Relaxed structures: CsRbS

In CsRbS, every Rb atom was replaced by Na or K. Each began in the structure of CsRbS, and the atoms and the lattice relaxed within its symmetry.

CsRbS (P42/mmc), relaxed in PBEsol (VASP):
{"group": "P4_2/mmc", "cell": {"a": 5.566, "c": 7.863}, "sites": [["Cs", "2e", 0, 0, 0.25], ["Rb", "2f", 0.5, 0.5, 0.25], ["S", "2c", 0, 0.5, 0]]}

CsRbS (P42/mmc), relaxed in r2SCAN (VASP):
{"group": "P4_2/mmc", "cell": {"a": 5.649, "c": 7.995}, "sites": [["Cs", "2e", 0, 0, 0.25], ["Rb", "2f", 0.5, 0.5, 0.25], ["S", "2c", 0, 0.5, 0]]}

CsRbS (P42/mmc), relaxed in LDA (GPAW):
{"group": "P4_2/mmc", "cell": {"a": 5.459, "c": 7.71}, "sites": [["Cs", "2e", 0, 0, 0.25], ["Rb", "2f", 0.5, 0.5, 0.25], ["S", "2c", 0, 0.5, 0]]}

CsRbS (P42/mmc), relaxed in GAM (VASP):
{"group": "P4_2/mmc", "cell": {"a": 5.731, "c": 8.103}, "sites": [["Cs", "2e", 0, 0, 0.25], ["Rb", "2f", 0.5, 0.5, 0.25], ["S", "2c", 0, 0.5, 0]]}

CsRbS (P42/mmc), relaxed in AM05 (SIESTA):
{"group": "P4_2/mmc", "cell": {"a": 5.625, "c": 7.951}, "sites": [["Cs", "2e", 0, 0, 0.25], ["Rb", "2f", 0.5, 0.5, 0.25], ["S", "2c", 0, 0.5, 0]]}

CsNaS (P42/mmc), unstable to distortion according to a learned potential, relaxed in PBEsol (VASP):
{"group": "P4_2/mmc", "cell": {"a": 5.345, "c": 7.449}, "sites": [["Cs", "2e", 0, 0, 0.25], ["Na", "2f", 0.5, 0.5, 0.25], ["S", "2c", 0, 0.5, 0]]}

CsNaS (P42/mmc), unstable to distortion according to a learned potential, relaxed in r2SCAN (VASP):
{"group": "P4_2/mmc", "cell": {"a": 5.42, "c": 7.561}, "sites": [["Cs", "2e", 0, 0, 0.25], ["Na", "2f", 0.5, 0.5, 0.25], ["S", "2c", 0, 0.5, 0]]}

CsNaS (P42/mmc), unstable to distortion according to a learned potential, relaxed in LDA (GPAW):
{"group": "P4_2/mmc", "cell": {"a": 5.277, "c": 7.304}, "sites": [["Cs", "2e", 0, 0, 0.25], ["Na", "2f", 0.5, 0.5, 0.25], ["S", "2c", 0, 0.5, 0]]}

CsNaS (P42/mmc), unstable to distortion according to a learned potential, relaxed in GAM (VASP):
{"group": "P4_2/mmc", "cell": {"a": 5.488, "c": 7.721}, "sites": [["Cs", "2e", 0, 0, 0.25], ["Na", "2f", 0.5, 0.5, 0.25], ["S", "2c", 0, 0.5, 0]]}

CsNaS (P42/mmc), unstable to distortion according to a learned potential, relaxed in AM05 (SIESTA):
{"group": "P4_2/mmc", "cell": {"a": 5.383, "c": 7.562}, "sites": [["Cs", "2e", 0, 0, 0.25], ["Na", "2f", 0.5, 0.5, 0.25], ["S", "2c", 0, 0.5, 0]]}

CsKS (P42/mmc), relaxed in PBEsol (VASP):
{"group": "P4_2/mmc", "cell": {"a": 5.484, "c": 7.732}, "sites": [["Cs", "2e", 0, 0, 0.25], ["K", "2f", 0.5, 0.5, 0.25], ["S", "2c", 0, 0.5, 0]]}

CsKS (P42/mmc), relaxed in r2SCAN (VASP):
{"group": "P4_2/mmc", "cell": {"a": 5.557, "c": 7.858}, "sites": [["Cs", "2e", 0, 0, 0.25], ["K", "2f", 0.5, 0.5, 0.25], ["S", "2c", 0, 0.5, 0]]}

CsKS (P42/mmc), relaxed in LDA (GPAW):
{"group": "P4_2/mmc", "cell": {"a": 5.375, "c": 7.567}, "sites": [["Cs", "2e", 0, 0, 0.25], ["K", "2f", 0.5, 0.5, 0.25], ["S", "2c", 0, 0.5, 0]]}

CsKS (P42/mmc), relaxed in GAM (VASP):
{"group": "P4_2/mmc", "cell": {"a": 5.642, "c": 7.974}, "sites": [["Cs", "2e", 0, 0, 0.25], ["K", "2f", 0.5, 0.5, 0.25], ["S", "2c", 0, 0.5, 0]]}

CsKS (P42/mmc), relaxed in AM05 (SIESTA):
{"group": "P4_2/mmc", "cell": {"a": 5.535, "c": 7.82}, "sites": [["Cs", "2e", 0, 0, 0.25], ["K", "2f", 0.5, 0.5, 0.25], ["S", "2c", 0, 0.5, 0]]}

CsKS (P42/mmc), held on the lattice of CsRbS, relaxed in HSE06 (VASP):
{"group": "P4_2/mmc", "cell": {"a": 5.655, "c": 7.999}, "sites": [["Cs", "2e", 0, 0, 0.25], ["K", "2f", 0.5, 0.5, 0.25], ["S", "2c", 0, 0.5, 0]]}

CsKS (P42/mmc), held on the lattice of CsRbS, relaxed in PBEsol (VASP):
{"group": "P4_2/mmc", "cell": {"a": 5.566, "c": 7.863}, "sites": [["Cs", "2e", 0, 0, 0.25], ["K", "2f", 0.5, 0.5, 0.25], ["S", "2c", 0, 0.5, 0]]}

CsKS (P42/mmc), held on the lattice of CsRbS, relaxed in r2SCAN (VASP):
{"group": "P4_2/mmc", "cell": {"a": 5.649, "c": 7.995}, "sites": [["Cs", "2e", 0, 0, 0.25], ["K", "2f", 0.5, 0.5, 0.25], ["S", "2c", 0, 0.5, 0]]}

CsKS (P42/mmc), held on the lattice of CsRbS, relaxed in LDA (GPAW):
{"group": "P4_2/mmc", "cell": {"a": 5.459, "c": 7.71}, "sites": [["Cs", "2e", 0, 0, 0.25], ["K", "2f", 0.5, 0.5, 0.25], ["S", "2c", 0, 0.5, 0]]}

CsKS (P42/mmc), held on the lattice of CsRbS, relaxed in GAM (VASP):
{"group": "P4_2/mmc", "cell": {"a": 5.731, "c": 8.103}, "sites": [["Cs", "2e", 0, 0, 0.25], ["K", "2f", 0.5, 0.5, 0.25], ["S", "2c", 0, 0.5, 0]]}

CsKS (P42/mmc), held on the lattice of CsRbS, relaxed in AM05 (SIESTA):
{"group": "P4_2/mmc", "cell": {"a": 5.625, "c": 7.951}, "sites": [["Cs", "2e", 0, 0, 0.25], ["K", "2f", 0.5, 0.5, 0.25], ["S", "2c", 0, 0.5, 0]]}
